Relaxed structures: HfTiN2

Films of HfTiN2 with (110) faces were cut to different thicknesses. Each has the bulk's composition, and bare surfaces. Indices refer to the conventional cell of the ordered crystal (P4/mmm). On the cubic axes of the simpler crystal in which Ti and Hf aren't told apart, (110) is of the type {100}. The in-plane lattice was held at the bulk's, and all atoms relaxed.

The (110) surface of HfTiN2 (P4/mmm), 4.3 Å film, relaxed in PBE (CP2K):
8
Lattice="4.407 0 0 0 4.4124 0 0 0 15.1737" pbc="T T F"
N 0 0 6.401
Hf 2.204 0 6.497
N 2.204 2.206 6.539
Ti 0 2.206 6.646
Ti 0 0 8.528
N 2.204 0 8.635
Hf 2.204 2.206 8.676
N 0 2.206 8.773

The (110) surface of HfTiN2 (P4/mmm), 6.5 Å film, relaxed in PBE (CP2K):
12
Lattice="4.407 0 0 0 4.4124 0 0 0 17.3473" pbc="T T F"
N 0 0 6.409
N 2.204 2.206 6.399
Hf 2.204 0 6.55
Ti 0 2.206 6.662
Ti 0 0 8.674
N 2.204 0 8.674
N 0 2.206 8.674
Hf 2.204 2.206 8.674
Ti 0 2.206 10.686
Hf 2.204 0 10.798
N 0 0 10.939
N 2.204 2.206 10.948

The (110) surface of HfTiN2 (P4/mmm), 8.7 Å film, relaxed in PBE (CP2K):
16
Lattice="4.407 0 0 0 4.4124 0 0 0 19.521" pbc="T T F"
N 0 0 6.443
N 2.204 2.206 6.41
Hf 2.204 0 6.514
Ti 0 2.206 6.662
N 2.204 0 8.579
N 0 2.206 8.639
Hf 2.204 2.206 8.692
Ti 0 0 8.766
Hf 2.204 0 10.829
Ti 0 2.206 10.755
N 0 0 10.882
N 2.204 2.206 10.942
Ti 0 0 12.859
Hf 2.204 2.206 13.007
N 2.204 0 13.111
N 0 2.206 13.078
